PdAu4Ag3 (I4/mmm)

The starting structure is a calculated one from the Alexandria database (agm003551798).

How was it computed?
The geometry is from r2SCAN (our DFT code, 500 eV cutoff) under symmetry constraints. Values from the hybrid HSE06 (our DFT code), PBEsol (our DFT code) and the hybrid HSEsol+SOC (our DFT code) follow a separate relaxation.

Computing times, on virtual CPUs of a shared AMD EPYC server
Method | k-points | One run
r2SCAN (our DFT code) | 9×9×9 | 2 min on 1 CPU
PBEsol (our DFT code) | 9×9×9 | 76 s on 1 CPU
SCAN (VASP) | 9×9×9 | not given
TM (VASP) | 9×9×9 | not given
HSE06 (our DFT code) | 7×7×7 | 51 s on 8 CPUs
HSEsol+SOC (our DFT code) | 7×7×7 | 3.7 min on 16 CPUs
One run is the wall time to compute the 8-atom cell from scratch, at fixed geometry with those k-points, plus any analysis of its bands, orbitals and charges, which differs between methods.

HSE06 tends to make a metal's bands too wide and its moments too large, so a GGA is often nearer to measurement. HSEsol+SOC tends to make a metal's bands too wide and its moments too large, so a GGA is often nearer to measurement. HSEsol is HSE06's screened hybrid on PBEsol in place of PBE. The density of states is a broadened average over interpolated bands, and can be 20% or more from the value at the Fermi level itself.

Where are the atoms?
Tetragonal, I4/mmm (No. 139), with a = 4.089 Å, c = 16.305 Å
Pd 2a (0, 0, 0)
Ag 2b (0, 0, 1/2), 4e (0, 0, 0.2496)
Au 8g (0, 1/2, 0.1233)

What is known of its stability?
At 0 K, PBEsol finds no imaginary vibration at the zone centre.

What does the calculation predict?
Property | r2SCAN | HSE06 | PBEsol | HSEsol+SOC
Formation energy (eV/atom) | −0.102 | −0.099 | −0.081 | n/a
Volume per atom (Å³) | 17.04 | 17.19 | 16.47 | 16.40
Bulk modulus (GPa) | 136 | n/a | 157 | n/a
Density of states at E_F (states/eV per atom) | 0.30 | 0.27 | 0.31 | 0.25
Shear modulus (GPa) | 28 | n/a | 36 | n/a
Debye temperature from elasticity (K) | 181 | n/a | 203 | n/a
Highest phonon at Γ (cm⁻¹) | n/a | 160 | 175 | n/a

It has no band gap in r2SCAN. It has none in HSE06 or HSEsol+SOC either. Local-orbital BLYP in the program SIESTA disagrees on the volume per atom, giving 18.63 Å³.